Relaxed structures from a DFT study of GaAs (F-43m) with Zn on 3.7% of the Ga sites (8.1×10²⁰ cm⁻³); periodic array of neutral dopants, at the undoped r2SCAN lattice

They can include metastable forms, forms that only their symmetry keeps from distorting, and reference structures, such as a clean host or a free molecule. Many lattices were held, and may come from another functional.

A doped cell (Ga26ZnAs27), relaxed in r2SCAN on the undoped crystal's lattice:
{"group": "F-43m", "cell": {"a": 17.004}, "sites": [["As", "4c", 0.25, 0.25, 0.25], ["As", "16e", 0.0825, 0.0825, 0.9175], ["As", "16e", 0.0833, 0.0833, 0.5833], ["As", "24g", 0.0832, 0.25, 0.75], ["As", "48h", 0.0834, 0.0834, 0.2495], ["Ga", "16e", 0.1665, 0.1665, 0.3335], ["Ga", "16e", 0.1668, 0.1668, 0.6668], ["Ga", "24f", 0, 0, 0.3329], ["Ga", "48h", 0.0014, 0.166, 0.834], ["Zn", "4a", 0, 0, 0]]}
